Ti2NbNiSi8 (Pmm2)

This crystal was modelled from Ti2NbVSi8 (Pmm2; itself made from TiSi2 by substitution) by replacing V by Ni.

Method
PBE: plane-wave DFT (VASP), gave the structure
PET-OMat-S: machine-learned potential, relaxed for itself

Computing times, on virtual CPUs of a shared server
Method | k-points | One run
PBE (VASP) | 10×9×3 | 3.1 min on 4 CPUs
PET-OMat-S | n/a | under 1 s on 1 CPU
One run is the wall time to compute the 12-atom cell from scratch, at fixed geometry with those k-points, plus any analysis of its bands, orbitals and charges, which differs between methods.

A machine-learned potential finds that this structure, once disturbed, distorts and gains at least 78 meV per atom. The density of states is a broadened average over interpolated bands, and can be 20% or more from the value at the Fermi level itself. The properties listed below are for a state with no moment on Ni.

Structure
The crystal is orthorhombic (Pmm2). Its primitive cell in JSON:
{"lattice_angstrom": [[3.5524, 0.0, 0.0], [0.0, 3.5959, 0.0], [0.0, 0.0, 13.3349]], "species": ["Si", "Si", "Si", "Si", "Si", "Si", "Si", "Si", "Ti", "Ti", "Ni", "Nb"], "fractional": [[0.5, 0.0, 0.0547], [0.5, 0.5, 0.9341], [0.5, 0.0, 0.7389], [0.5, 0.5, 0.2472], [0.0, 0.0, 0.5764], [0.0, 0.5, 0.4544], [0.0, 0.0, 0.2461], [0.0, 0.5, 0.7439], [0.0, 0.0, 0.8884], [0.0, 0.5, 0.0985], [0.5, 0.5, 0.6205], [0.5, 0.0, 0.3969]]}

Stability
At 0 K, PET-OMat-S finds it unstable, with imaginary vibration at the zone centre (down to 79i cm⁻¹).

Properties
Property | Method and value
Formation energy (eV/atom) | PBE gives −0.343, PET-OMat-S gives −0.347
Volume per atom (Å³) | PBE gives 14.19, PET-OMat-S gives 14.18
Density of states within 0.4 eV of E_F (states/eV per atom) | PBE gives 0.47

It has no band gap in PBE.